Hf2Sn2Te3SSe4 (P1)

This crystal was built from HfSnS2Se2 (C2; itself made from SnS2 by substitution) by replacing 75% of the S by Te in an ordered pattern.

How was it computed?
Structure relaxed by r2SCAN in the program VASP. Also run on that structure: the hybrid PBE0 (VASP). Relaxed separately: PBE (VASP).

Computing times, on virtual CPUs of a shared server
Method | k-points | One run
r2SCAN (VASP) | 4×4×3 | 3.8 min on 6 CPUs
PBE (VASP) | 4×4×3 | 3.9 min on 2 CPUs
PBE0 (VASP) | 2×2×2 | 6.1 min on 6 CPUs
One run is the wall time to compute the 12-atom cell from scratch, at fixed geometry with those k-points, plus any analysis of its bands, orbitals and charges, which differs between methods.

Spin-orbit coupling is left out of the properties listed below, though the crystal holds Te. The formation energy's elemental references include the S8 molecule.

Where are the atoms?
The crystal is triclinic (P1). Its primitive cell in fractional coordinates:
a, b, c = 7.103, 6.942, 8.847 Å; α, β, γ = 90.17°, 89.03°, 102.69°
Te 0.3675 0.1139 0.5174
Te 0.378 0.1394 0.9882
Te 0.8819 0.6495 0.4941
S 0.883 0.636 0.9871
Se 0.367 0.6094 0.7571
Se 0.8724 0.1091 0.2428
Se 0.8844 0.1278 0.7576
Se 0.3901 0.6149 0.2499
Sn 0.998 0.5043 0.7569
Sn 0.5031 0.9931 0.2475
Hf 0.4882 0.5151 0.5042
Hf 0.9865 0.9874 0.9972

What is known of its stability?
At 0 K, the machine-learned potential PET-OMat-S finds no imaginary vibration at the zone centre. Its r2SCAN energy of mixing from HfSnS2Se2 and HfSnTe2Se2 in the C2 structure is +4 meV/atom.

What does the calculation predict?
Property | r2SCAN | PBE0 | PBE
Band gap (eV) | 0.79 | 1.92 | 0.57
Formation energy (eV/atom) | −0.634 | n/a | −0.510
Volume per atom (Å³) | 35.46 | n/a | 37.17
Harmonic-mean electron mass (m_e) | 0.564 | n/a | 0.697

In r2SCAN the gap is indirect; the valence edge is mainly Te p and Se p; the conduction edge is mainly Hf d and Sn s.